Hexagonal ZrNi2Ge from first principles

The starting structure is a calculated one from the Alexandria database (agm002294941).

r2SCAN: meta-GGA DFT (VASP), gave the structure
SevenNet-0: machine-learned potential, relaxed for itself

Computing times, on virtual CPUs of a shared AMD EPYC server
Method | k-points | One run
r2SCAN (VASP) | 11×11×5 | not given
r2SCAN (GPAW) | 11×11×5 | 6.3 min on 4 CPUs
MS-PBEl (VASP) | 11×11×5 | not given
r2SCAN+rVV10 (VASP) | 11×11×5 | not given
SevenNet-0 | n/a | under 1 s on 1 CPU
PBEsol+DMFT (w2dynamics) | 14×14×6 | not given
One run is the wall time to compute the 8-atom cell from scratch, at fixed geometry with those k-points, plus any analysis of its bands, orbitals and charges, which differs between methods. DMFT's k-points and times are for primitive cells, which can have fewer atoms, and one run covers its bands and all the iterations of its loop.

The properties listed below are for a state with no moment on Ni. The density of states is a broadened average over interpolated bands, and can be 20% or more from the value at the Fermi level itself.

Property | Method and value
Formation energy (eV/atom) | r2SCAN gives −0.649, SevenNet-0 gives −0.641
Volume per atom (Å³) | r2SCAN gives 14.24, SevenNet-0 gives 14.57
Bulk modulus (GPa) | SevenNet-0 gives 151
Density of states at E_F (states/eV per atom) | r2SCAN gives 0.71

It has no band gap in r2SCAN, and the states at the Fermi level are mainly Ni d. Dynamical mean-field theory (PBEsol+DMFT in w2dynamics; U = 8.5 eV and J = 0.93 eV on Ni d) describes the paramagnet at 600 K. Such results depend on U and J. The paramagnet is a Fermi liquid. It has a mass enhancement of 1.2 and no large unscreened d moment.

At 0 K, SevenNet-0 finds no imaginary vibration in a supercell of 32 atoms.

The crystal is hexagonal (P63/mmc). Its primitive cell in POSCAR format:
ZrNi2Ge
1.0
-2.0145 3.4893 0
-2.0145 -3.4893 0
0 0 8.104
Ni Ge Zr
4 2 2
Direct
0.3333 0.6667 0.5849
0.6667 0.3333 0.4151
0.6667 0.3333 0.0849
0.3333 0.6667 0.9151
0 0 0
0 0 0.5
0.3333 0.6667 0.25
0.6667 0.3333 0.75